Relaxed structures: Au

Films of Au with (111) faces were cut to different thicknesses. Each has the bulk's composition, and bare surfaces. The in-plane lattice was held at the bulk's, and all atoms relaxed.

The (111) surface of Au (Fm-3m), 11.8 Å film, relaxed in PBEsol (VASP):
5
Lattice="2.8863 0 0 -1.4432 2.4996 0 0 0 22.42" pbc="T T F"
Au 1.443 0.833 6.475
Au 0 1.666 8.856
Au 0 0 11.21
Au 1.443 0.833 13.564
Au 0 1.666 15.945
